Crystal record: ZrTiSnSiO8 (I-4m2)

ZrTiSnSiO8 was derived from Zr2SnSiO8 (I-4m2; itself made from HfSiO4 by substitution) by replacing 50% of the Zr by Ti in an ordered pattern.

How was it computed?
VASP relaxed the cell in PBE, with PBE PAW potentials (O, Si, Ti_sv, Zr_sv, Sn_d), a 520 eV cutoff, Gaussian smearing of 0.02 eV. That geometry also served for the hybrid HSEsol (VASP). A copy was also relaxed with the machine-learned potential SevenNet-0.

Computing times, on virtual CPUs of a shared server
Method | k-points | One run
PBE (VASP) | 6×6×6 | 2.7 min on 1 CPU
mBJ (VASP) | 6×6×6 | 16 min on 1 CPU
HSEsol (VASP) | 3×3×3 | 3.5 min on 6 CPUs
SevenNet-0 | n/a | under 1 s on 1 CPU
One run is the wall time to compute the 12-atom cell from scratch, at fixed geometry with those k-points, plus any analysis of its bands, orbitals and charges, which differs between methods.

A machine-learned potential finds that this structure, once disturbed, distorts and gains at least 39 meV per atom. A static permittivity above about 25 can be sensitive to the pseudopotential for Ti. Programs then differ by 10 to 40%, and two that agree can share an error.

What does the calculation predict?
Property | PBE | HSEsol | SevenNet-0
Band gap (eV) | 2.39 | 4.01 | n/a
Formation energy (eV/atom) | −2.483 | n/a | −2.485
Volume per atom (Å³) | 11.85 | n/a | 11.90
Mean static permittivity | 54.3 | n/a | n/a

In PBE the valence edge is mainly O p; the conduction edge is mainly Ti d.

What is known of its stability?
At 0 K, PBE finds no imaginary vibration at the zone centre, though SevenNet-0 finds it unstable against strain.

Where are the atoms?
data_ZrTiSnSiO8
_symmetry_space_group_name_H-M 'I-4m2'
_symmetry_Int_Tables_number 119
_cell_length_a 6.699
_cell_length_b 6.699
_cell_length_c 6.335
_cell_angle_alpha 90
_cell_angle_beta 90
_cell_angle_gamma 90
loop_
_atom_site_label
_atom_site_fract_x
_atom_site_fract_y
_atom_site_fract_z
O1 0.1884 0 0.2691
O2 0 0.317 0.0734
Si1 0 0.5 0.25
Ti1 0 0 0
Zr1 0.5 0 0.25
Sn1 0 0 0.5